Computed properties of BaRh2Cd (R-3m)

BaRh2Cd was built from BaRh2Zn (R-3m) by replacing Zn by Cd.

How was it computed?
r2SCAN: meta-GGA DFT (our DFT code), gave the structure
HSE06: hybrid DFT (our DFT code), relaxed for itself
PBEsol: plane-wave DFT (our DFT code), relaxed for itself

Computing times, on virtual CPUs of a shared AMD EPYC server
Method | k-points | One run
r2SCAN (our DFT code) | 9×9×9 | 39 s on 1 CPU
r2SCAN (VASP) | 9×9×9 | not given
PBEsol (our DFT code) | 9×9×9 | 34 s on 1 CPU
rMS-RPBEl (VASP) | 9×9×9 | not given
r2SCAN (our DFT code, second run) | 9×9×9 | 40 s on 1 CPU
HSE06 (our DFT code) | 9×9×9 | 65 s on 8 CPUs
RPA@r2SCAN (VASP) | n/a | not given
PBEsol+DMFT (w2dynamics) | 10×10×10 | not given
One run is the wall time to compute the 4-atom cell from scratch, at fixed geometry with those k-points, plus any analysis of its bands, orbitals and charges, which differs between methods. The RPA's time for a cell covers about twenty starts of its program, on the primitive cell and several k-meshes, which count as one run. DMFT's k-points and times are for primitive cells, which can have fewer atoms, and one run covers its bands and all the iterations of its loop.

HSE06 tends to make a metal's bands too wide and its moments too large, so a GGA is often nearer to measurement. The density of states is a broadened average over interpolated bands, and can be 20% or more from the value at the Fermi level itself.

What does the calculation predict?
Property | r2SCAN | HSE06 | PBEsol
Formation energy (eV/atom) | −0.237 | −0.292 | −0.132
Volume per atom (Å³) | 25.48 | 25.42 | 24.75
Bulk modulus (GPa) | n/a | 69 | 73
Density of states at E_F (states/eV per atom) | 0.53 | 0.31 | 0.61
Shear modulus (GPa) | n/a | n/a | 28
Highest phonon at Γ (cm⁻¹) | 207 | 205 | 214

It has no band gap in r2SCAN, and the states at the Fermi level are mainly Rh d. It has none in HSE06 either. Local-orbital PBEsol in the program CP2K disagrees on the density of states at E_F, giving 0.84 states/eV per atom. Dynamical mean-field theory (PBEsol+DMFT in w2dynamics; U = 4.5 eV and J = 0.67 eV on Rh d) describes the paramagnet at 600 K. Such results depend on U and J. The paramagnet is a Fermi liquid. It has a mass enhancement of 1.3 and no large unscreened d moment.

What is known of its stability?
At 0 K, r2SCAN finds no imaginary vibration at the zone centre. The RPA's numerical error is about 5 meV per atom in a crystal with a clear gap and 15 in one without, or at times three times that, so it doesn't resolve smaller differences. In RPA@r2SCAN (VASP), at the r2SCAN geometry, this crystal's formation energy from the elements is −0.142 eV/atom.

Where are the atoms?
The crystal is trigonal (R-3m). Its primitive cell in JSON:
{"lattice_angstrom": [[2.3257, 4.0282, 0.0], [-2.3257, 4.0282, 0.0], [0.0, -2.6855, 5.4396]], "species": ["Cd", "Rh", "Rh", "Ba"], "fractional": [[0.5, 0.5, 0.5], [0.1756, 0.1756, 0.5268], [0.8244, 0.8244, 0.4732], [0.0, 0.0, 0.0]]}